Ba2HfBiO6 (C2/m)

This crystal was modelled from Sr2HfBiO6 (P21/c) by replacing Sr by Ba.

Method
PBEsol: plane-wave DFT (GPAW), gave the structure
SevenNet-l3i5: machine-learned potential, relaxed for itself

Computing times, on virtual CPUs of a shared Intel Xeon server
Method | k-points | One run
PBEsol (GPAW) | 6×5×4 | 10 min on 8 CPUs
r2SCAN (VASP) | 6×5×4 | not given
mBEEF (VASP) | 6×5×4 | not given
SevenNet-l3i5 | n/a | 1.3 s on 1 CPU
One run is the wall time to compute the 20-atom cell from scratch, at fixed geometry with those k-points, plus any analysis of its bands, orbitals and charges, which differs between methods.

The density of states is a broadened average over interpolated bands, and can be 20% or more from the value at the Fermi level itself.

Properties
Property | Method and value
Formation energy (eV/atom) | PBEsol gives −2.593, SevenNet-l3i5 gives −2.555
Volume per atom (Å³) | PBEsol gives 15.48, SevenNet-l3i5 gives 16.02
Bulk modulus (GPa) | SevenNet-l3i5 gives 131
Density of states within 0.4 eV of E_F (states/eV per atom) | PBEsol gives 0.20

It has no band gap in PBEsol, and the states at the Fermi level are mainly O p and Bi s. The hybrid HSE06 in the program VASP has no result, as it failed a test of convergence.

Stability
At 0 K, SevenNet-l3i5 finds no imaginary vibration in a supercell of 80 atoms.

Structure
The crystal is monoclinic, C2/m (No. 12), with a = 10.420 Å, b = 6.017 Å, c = 6.060 Å, β = 125.4°. Its sites are O 4i (0.2589, 0, 0.201), 8j (0.0310, 0.258, 0.290); Ba 4i (0.2497, 0, 0.746); Hf 2d (0, 1/2, 1/2); Bi 2a (0, 0, 0).